Relaxed structures: In3Al3P4As2

Biaxial strain was applied to In3Al3P4As2 in the (0001) plane. Positive strain is tensile. Indices refer to the conventional cell of the ordered crystal (P3m1). The atoms and the rest of the lattice relaxed, so that the only stress is the imposed one.

In3Al3P4As2 (P3m1), relaxed in HSE06 (VASP):
{"group": "P3m1", "cell": {"a": 4.058, "c": 19.952}, "sites": [["Al", "1a", 0, 0, 0.3317], ["Al", "1a", 0, 0, 0.8317], ["Al", "1c", "2/3", "1/3", 0.6686], ["As", "1a", 0, 0, 0.4539], ["As", "1c", "2/3", "1/3", 0.7918], ["In", "1b", "1/3", "2/3", 0.5057], ["In", "1b", "1/3", "2/3", 0.9953], ["In", "1c", "2/3", "1/3", 0.1686], ["P", "1a", 0, 0, 0.9496], ["P", "1b", "1/3", "2/3", 0.1226], ["P", "1b", "1/3", "2/3", 0.6336], ["P", "1c", "2/3", "1/3", 0.2969]]}

In3Al3P4As2 (P3m1), relaxed in PBEsol (GPAW):
{"group": "P3m1", "cell": {"a": 4.056, "c": 19.913}, "sites": [["Al", "1a", 0, 0, 0.3312], ["Al", "1a", 0, 0, 0.832], ["Al", "1c", "2/3", "1/3", 0.6682], ["As", "1a", 0, 0, 0.4539], ["As", "1c", "2/3", "1/3", 0.7918], ["In", "1b", "1/3", "2/3", 0.5057], ["In", "1b", "1/3", "2/3", 0.9957], ["In", "1c", "2/3", "1/3", 0.1684], ["P", "1a", 0, 0, 0.9503], ["P", "1b", "1/3", "2/3", 0.1228], ["P", "1b", "1/3", "2/3", 0.6334], ["P", "1c", "2/3", "1/3", 0.2966]]}

In3Al3P4As2 (P3m1), relaxed in MS0 (VASP):
{"group": "P3m1", "cell": {"a": 4.071, "c": 20.043}, "sites": [["Al", "1a", 0, 0, 0.3319], ["Al", "1a", 0, 0, 0.8316], ["Al", "1c", "2/3", "1/3", 0.6684], ["As", "1a", 0, 0, 0.4541], ["As", "1c", "2/3", "1/3", 0.7915], ["In", "1b", "1/3", "2/3", 0.5056], ["In", "1b", "1/3", "2/3", 0.995], ["In", "1c", "2/3", "1/3", 0.1691], ["P", "1a", 0, 0, 0.9492], ["P", "1b", "1/3", "2/3", 0.1225], ["P", "1b", "1/3", "2/3", 0.6336], ["P", "1c", "2/3", "1/3", 0.2974]]}

In3Al3P4As2 (P3m1), +1% biaxial strain in the (0001) plane, relaxed in HSE06 (VASP):
{"group": "P3m1", "cell": {"a": 4.103, "c": 19.876}, "sites": [["Al", "1a", 0, 0, 0.3315], ["Al", "1a", 0, 0, 0.8315], ["Al", "1c", "2/3", "1/3", 0.6684], ["As", "1a", 0, 0, 0.4544], ["As", "1c", "2/3", "1/3", 0.7922], ["In", "1b", "1/3", "2/3", 0.5051], ["In", "1b", "1/3", "2/3", 0.9949], ["In", "1c", "2/3", "1/3", 0.168], ["P", "1a", 0, 0, 0.9501], ["P", "1b", "1/3", "2/3", 0.123], ["P", "1b", "1/3", "2/3", 0.6338], ["P", "1c", "2/3", "1/3", 0.2971]]}

In3Al3P4As2 (P3m1), +1% biaxial strain in the (0001) plane, relaxed in PBEsol (GPAW):
{"group": "P3m1", "cell": {"a": 4.097, "c": 19.799}, "sites": [["Al", "1a", 0, 0, 0.3308], ["Al", "1a", 0, 0, 0.8317], ["Al", "1c", "2/3", "1/3", 0.6679], ["As", "1a", 0, 0, 0.4544], ["As", "1c", "2/3", "1/3", 0.7923], ["In", "1b", "1/3", "2/3", 0.5051], ["In", "1b", "1/3", "2/3", 0.9952], ["In", "1c", "2/3", "1/3", 0.1679], ["P", "1a", 0, 0, 0.9508], ["P", "1b", "1/3", "2/3", 0.1232], ["P", "1b", "1/3", "2/3", 0.6337], ["P", "1c", "2/3", "1/3", 0.297]]}

In3Al3P4As2 (P3m1), +1% biaxial strain in the (0001) plane, relaxed in r2SCAN (VASP):
{"group": "P3m1", "cell": {"a": 4.105, "c": 19.881}, "sites": [["Al", "1a", 0, 0, 0.3314], ["Al", "1a", 0, 0, 0.8314], ["Al", "1c", "2/3", "1/3", 0.6684], ["As", "1a", 0, 0, 0.4542], ["As", "1c", "2/3", "1/3", 0.7922], ["In", "1b", "1/3", "2/3", 0.5052], ["In", "1b", "1/3", "2/3", 0.9949], ["In", "1c", "2/3", "1/3", 0.1681], ["P", "1a", 0, 0, 0.9499], ["P", "1b", "1/3", "2/3", 0.123], ["P", "1b", "1/3", "2/3", 0.634], ["P", "1c", "2/3", "1/3", 0.2973]]}

In3Al3P4As2 (P3m1), +1% biaxial strain in the (0001) plane, relaxed in MS0 (VASP):
{"group": "P3m1", "cell": {"a": 4.112, "c": 19.938}, "sites": [["Al", "1a", 0, 0, 0.3316], ["Al", "1a", 0, 0, 0.8316], ["Al", "1c", "2/3", "1/3", 0.6681], ["As", "1a", 0, 0, 0.4544], ["As", "1c", "2/3", "1/3", 0.792], ["In", "1b", "1/3", "2/3", 0.5047], ["In", "1b", "1/3", "2/3", 0.9948], ["In", "1c", "2/3", "1/3", 0.1687], ["P", "1a", 0, 0, 0.9498], ["P", "1b", "1/3", "2/3", 0.1231], ["P", "1b", "1/3", "2/3", 0.6336], ["P", "1c", "2/3", "1/3", 0.2977]]}

In3Al3P4As2 (P3m1), +2% biaxial strain in the (0001) plane, relaxed in HSE06 (VASP):
{"group": "P3m1", "cell": {"a": 4.144, "c": 19.79}, "sites": [["Al", "1a", 0, 0, 0.3312], ["Al", "1a", 0, 0, 0.8313], ["Al", "1c", "2/3", "1/3", 0.6682], ["As", "1a", 0, 0, 0.4549], ["As", "1c", "2/3", "1/3", 0.7926], ["In", "1b", "1/3", "2/3", 0.5046], ["In", "1b", "1/3", "2/3", 0.9945], ["In", "1c", "2/3", "1/3", 0.1675], ["P", "1a", 0, 0, 0.9506], ["P", "1b", "1/3", "2/3", 0.1233], ["P", "1b", "1/3", "2/3", 0.634], ["P", "1c", "2/3", "1/3", 0.2973]]}

In3Al3P4As2 (P3m1), +2% biaxial strain in the (0001) plane, relaxed in PBEsol (GPAW):
{"group": "P3m1", "cell": {"a": 4.137, "c": 19.69}, "sites": [["Al", "1a", 0, 0, 0.3306], ["Al", "1a", 0, 0, 0.8314], ["Al", "1c", "2/3", "1/3", 0.6676], ["As", "1a", 0, 0, 0.4548], ["As", "1c", "2/3", "1/3", 0.7928], ["In", "1b", "1/3", "2/3", 0.5045], ["In", "1b", "1/3", "2/3", 0.9948], ["In", "1c", "2/3", "1/3", 0.1674], ["P", "1a", 0, 0, 0.9513], ["P", "1b", "1/3", "2/3", 0.1236], ["P", "1b", "1/3", "2/3", 0.634], ["P", "1c", "2/3", "1/3", 0.2973]]}

In3Al3P4As2 (P3m1), +2% biaxial strain in the (0001) plane, relaxed in r2SCAN (VASP):
{"group": "P3m1", "cell": {"a": 4.145, "c": 19.781}, "sites": [["Al", "1a", 0, 0, 0.3312], ["Al", "1a", 0, 0, 0.8312], ["Al", "1c", "2/3", "1/3", 0.6682], ["As", "1a", 0, 0, 0.4547], ["As", "1c", "2/3", "1/3", 0.7926], ["In", "1b", "1/3", "2/3", 0.5047], ["In", "1b", "1/3", "2/3", 0.9944], ["In", "1c", "2/3", "1/3", 0.1676], ["P", "1a", 0, 0, 0.9504], ["P", "1b", "1/3", "2/3", 0.1233], ["P", "1b", "1/3", "2/3", 0.6342], ["P", "1c", "2/3", "1/3", 0.2975]]}

In3Al3P4As2 (P3m1), +2% biaxial strain in the (0001) plane, relaxed in MS0 (VASP):
{"group": "P3m1", "cell": {"a": 4.153, "c": 19.841}, "sites": [["Al", "1a", 0, 0, 0.3313], ["Al", "1a", 0, 0, 0.8315], ["Al", "1c", "2/3", "1/3", 0.668], ["As", "1a", 0, 0, 0.4549], ["As", "1c", "2/3", "1/3", 0.7925], ["In", "1b", "1/3", "2/3", 0.5041], ["In", "1b", "1/3", "2/3", 0.9944], ["In", "1c", "2/3", "1/3", 0.1678], ["P", "1a", 0, 0, 0.9504], ["P", "1b", "1/3", "2/3", 0.1234], ["P", "1b", "1/3", "2/3", 0.6339], ["P", "1c", "2/3", "1/3", 0.2977]]}

In3Al3P4As2 (P3m1), +3% biaxial strain in the (0001) plane, relaxed in HSE06 (VASP):
{"group": "P3m1", "cell": {"a": 4.184, "c": 19.675}, "sites": [["Al", "1a", 0, 0, 0.331], ["Al", "1a", 0, 0, 0.8311], ["Al", "1c", "2/3", "1/3", 0.6679], ["As", "1a", 0, 0, 0.4553], ["As", "1c", "2/3", "1/3", 0.793], ["In", "1b", "1/3", "2/3", 0.504], ["In", "1b", "1/3", "2/3", 0.994], ["In", "1c", "2/3", "1/3", 0.167], ["P", "1a", 0, 0, 0.951], ["P", "1b", "1/3", "2/3", 0.1237], ["P", "1b", "1/3", "2/3", 0.6342], ["P", "1c", "2/3", "1/3", 0.2976]]}

In3Al3P4As2 (P3m1), +3% biaxial strain in the (0001) plane, relaxed in PBEsol (GPAW):
{"group": "P3m1", "cell": {"a": 4.178, "c": 19.585}, "sites": [["Al", "1a", 0, 0, 0.3303], ["Al", "1a", 0, 0, 0.8312], ["Al", "1c", "2/3", "1/3", 0.6673], ["As", "1a", 0, 0, 0.4553], ["As", "1c", "2/3", "1/3", 0.7932], ["In", "1b", "1/3", "2/3", 0.504], ["In", "1b", "1/3", "2/3", 0.9943], ["In", "1c", "2/3", "1/3", 0.1668], ["P", "1a", 0, 0, 0.9517], ["P", "1b", "1/3", "2/3", 0.124], ["P", "1b", "1/3", "2/3", 0.6343], ["P", "1c", "2/3", "1/3", 0.2976]]}

In3Al3P4As2 (P3m1), +3% biaxial strain in the (0001) plane, relaxed in r2SCAN (VASP):
{"group": "P3m1", "cell": {"a": 4.186, "c": 19.684}, "sites": [["Al", "1a", 0, 0, 0.331], ["Al", "1a", 0, 0, 0.8311], ["Al", "1c", "2/3", "1/3", 0.6679], ["As", "1a", 0, 0, 0.4551], ["As", "1c", "2/3", "1/3", 0.793], ["In", "1b", "1/3", "2/3", 0.5041], ["In", "1b", "1/3", "2/3", 0.994], ["In", "1c", "2/3", "1/3", 0.1671], ["P", "1a", 0, 0, 0.9508], ["P", "1b", "1/3", "2/3", 0.1237], ["P", "1b", "1/3", "2/3", 0.6344], ["P", "1c", "2/3", "1/3", 0.2978]]}

In3Al3P4As2 (P3m1), +3% biaxial strain in the (0001) plane, relaxed in MS0 (VASP):
{"group": "P3m1", "cell": {"a": 4.194, "c": 19.749}, "sites": [["Al", "1a", 0, 0, 0.3311], ["Al", "1a", 0, 0, 0.8314], ["Al", "1c", "2/3", "1/3", 0.6679], ["As", "1a", 0, 0, 0.4553], ["As", "1c", "2/3", "1/3", 0.793], ["In", "1b", "1/3", "2/3", 0.5037], ["In", "1b", "1/3", "2/3", 0.994], ["In", "1c", "2/3", "1/3", 0.1671], ["P", "1a", 0, 0, 0.9508], ["P", "1b", "1/3", "2/3", 0.1237], ["P", "1b", "1/3", "2/3", 0.6342], ["P", "1c", "2/3", "1/3", 0.2978]]}

In3Al3P4As2 (P3m1), +3% biaxial strain in the (0001) plane, other dimensions held, relaxed in HSE06 (VASP):
{"group": "P3m1", "cell": {"a": 4.184, "c": 19.974}, "sites": [["Al", "1a", 0, 0, 0.3315], ["Al", "1a", 0, 0, 0.8316], ["Al", "1c", "2/3", "1/3", 0.6683], ["As", "1a", 0, 0, 0.455], ["As", "1c", "2/3", "1/3", 0.7927], ["In", "1b", "1/3", "2/3", 0.5044], ["In", "1b", "1/3", "2/3", 0.9945], ["In", "1c", "2/3", "1/3", 0.1673], ["P", "1a", 0, 0, 0.9507], ["P", "1b", "1/3", "2/3", 0.1233], ["P", "1b", "1/3", "2/3", 0.6337], ["P", "1c", "2/3", "1/3", 0.2971]]}

In3Al3P4As2 (P3m1), +3% biaxial strain in the (0001) plane, other dimensions held, relaxed in PBEsol (GPAW):
{"group": "P3m1", "cell": {"a": 4.178, "c": 19.913}, "sites": [["Al", "1a", 0, 0, 0.3309], ["Al", "1a", 0, 0, 0.8318], ["Al", "1c", "2/3", "1/3", 0.6679], ["As", "1a", 0, 0, 0.4549], ["As", "1c", "2/3", "1/3", 0.7928], ["In", "1b", "1/3", "2/3", 0.5044], ["In", "1b", "1/3", "2/3", 0.9948], ["In", "1c", "2/3", "1/3", 0.1672], ["P", "1a", 0, 0, 0.9513], ["P", "1b", "1/3", "2/3", 0.1235], ["P", "1b", "1/3", "2/3", 0.6337], ["P", "1c", "2/3", "1/3", 0.2969]]}

In3Al3P4As2 (P3m1), +3% biaxial strain in the (0001) plane, other dimensions held, relaxed in r2SCAN (VASP):
{"group": "P3m1", "cell": {"a": 4.186, "c": 19.985}, "sites": [["Al", "1a", 0, 0, 0.3315], ["Al", "1a", 0, 0, 0.8315], ["Al", "1c", "2/3", "1/3", 0.6684], ["As", "1a", 0, 0, 0.4548], ["As", "1c", "2/3", "1/3", 0.7926], ["In", "1b", "1/3", "2/3", 0.5045], ["In", "1b", "1/3", "2/3", 0.9944], ["In", "1c", "2/3", "1/3", 0.1674], ["P", "1a", 0, 0, 0.9504], ["P", "1b", "1/3", "2/3", 0.1232], ["P", "1b", "1/3", "2/3", 0.634], ["P", "1c", "2/3", "1/3", 0.2973]]}

In3Al3P4As2 (P3m1), +3% biaxial strain in the (0001) plane, other dimensions held, relaxed in MS0 (VASP):
{"group": "P3m1", "cell": {"a": 4.194, "c": 20.043}, "sites": [["Al", "1a", 0, 0, 0.3316], ["Al", "1a", 0, 0, 0.8317], ["Al", "1c", "2/3", "1/3", 0.6682], ["As", "1a", 0, 0, 0.4549], ["As", "1c", "2/3", "1/3", 0.7926], ["In", "1b", "1/3", "2/3", 0.5039], ["In", "1b", "1/3", "2/3", 0.9944], ["In", "1c", "2/3", "1/3", 0.1678], ["P", "1a", 0, 0, 0.9504], ["P", "1b", "1/3", "2/3", 0.1233], ["P", "1b", "1/3", "2/3", 0.6336], ["P", "1c", "2/3", "1/3", 0.2975]]}
